Relaxed structures: Na3TeF

In Na3TeF, one Te atom in 7 was replaced by As, Se or Sb. All runs used one cell of 35 atoms, in which the atoms and the lattice relaxed.

Na3TeF (R-3m), relaxed in r2SCAN (VASP):
{"group": "R-3m", "cell": {"a": 6.586, "c": 8.072}, "sites": [["F", "3b", 0, 0, 0.5], ["Na", "9e", 0, 0.5, 0], ["Te", "3a", 0, 0, 0]]}

Na3TeF (started in R-3m), relaxed in PBEsol (GPAW):
{"group": "Pm-3m", "cell": {"a": 4.667}, "sites": [["F", "1b", 0.5, 0.5, 0.5], ["Na", "3c", 0, 0.5, 0.5], ["Te", "1a", 0, 0, 0]]}

As substituting for Te in Na3TeF (R-3m), 1 in 7, spin-polarized, relaxed in r2SCAN (VASP):
{"group": "R-3", "cell": {"a": 17.37, "c": 8.045}, "sites": [["As", "3a", 0, 0, 0], ["F", "3b", 0, 0, 0.5], ["F", "18f", 0.0473, 0.2385, 0.167], ["Na", "9e", 0, 0.5, 0], ["Na", "18f", 0.0224, 0.6181, 0.3358], ["Na", "18f", 0.0233, 0.1201, 0.3334], ["Na", "18f", 0.07, 0.8607, 0.0004], ["Te", "18f", 0.0473, 0.2372, 0.6668]]}

As substituting for Te in Na3TeF (R-3m), 1 in 7, spin-polarized, relaxed in PBEsol (GPAW):
{"group": "R-3", "cell": {"a": 17.419, "c": 8.062}, "sites": [["As", "3a", 0, 0, 0], ["F", "3b", 0, 0, 0.5], ["F", "18f", 0.0475, 0.2384, 0.167], ["Na", "9e", 0, 0.5, 0], ["Na", "18f", 0.0232, 0.618, 0.3352], ["Na", "18f", 0.0236, 0.1184, 0.3308], ["Na", "18f", 0.0697, 0.8606, 0.0003], ["Te", "18f", 0.0472, 0.2375, 0.6669]]}

Se substituting for Te in Na3TeF (R-3m), 1 in 7, relaxed in r2SCAN (VASP):
{"group": "R-3", "cell": {"a": 17.316, "c": 8.025}, "sites": [["F", "3b", 0, 0, 0.5], ["F", "18f", 0.0474, 0.2369, 0.1659], ["Na", "9e", 0, 0.5, 0], ["Na", "18f", 0.0235, 0.1169, 0.3287], ["Na", "18f", 0.0245, 0.6186, 0.3338], ["Na", "18f", 0.0703, 0.86, 0], ["Se", "3a", 0, 0, 0], ["Te", "18f", 0.0472, 0.2374, 0.6675]]}

Se substituting for Te in Na3TeF (R-3m), 1 in 7, relaxed in PBEsol (GPAW):
{"group": "R-3", "cell": {"a": 17.371, "c": 8.041}, "sites": [["F", "3b", 0, 0, 0.5], ["F", "18f", 0.0474, 0.237, 0.1659], ["Na", "9e", 0, 0.5, 0], ["Na", "18f", 0.0233, 0.1171, 0.329], ["Na", "18f", 0.0236, 0.6183, 0.3346], ["Na", "18f", 0.07, 0.8599, 0.0002], ["Se", "3a", 0, 0, 0], ["Te", "18f", 0.0472, 0.2374, 0.6673]]}

Sb substituting for Te in Na3TeF (R-3m), 1 in 7, spin-polarized, relaxed in r2SCAN (VASP):
{"group": "R-3", "cell": {"a": 17.471, "c": 8.081}, "sites": [["F", "3b", 0, 0, 0.5], ["F", "18f", 0.0476, 0.2398, 0.1684], ["Na", "9e", 0, 0.5, 0], ["Na", "18f", 0.0229, 0.6193, 0.333], ["Na", "18f", 0.0244, 0.122, 0.3369], ["Na", "18f", 0.0715, 0.8584, 0.9996], ["Sb", "3a", 0, 0, 0], ["Te", "18f", 0.0478, 0.2379, 0.6665]]}

Sb substituting for Te in Na3TeF (R-3m), 1 in 7, spin-polarized, relaxed in PBEsol (GPAW):
{"group": "R-3", "cell": {"a": 17.506, "c": 8.096}, "sites": [["F", "3b", 0, 0, 0.5], ["F", "18f", 0.0479, 0.2396, 0.1681], ["Na", "9e", 0, 0.5, 0], ["Na", "18f", 0.0236, 0.6189, 0.3334], ["Na", "18f", 0.024, 0.1197, 0.3339], ["Na", "18f", 0.0712, 0.8577, 0], ["Sb", "3a", 0, 0, 0], ["Te", "18f", 0.0475, 0.2381, 0.6668]]}
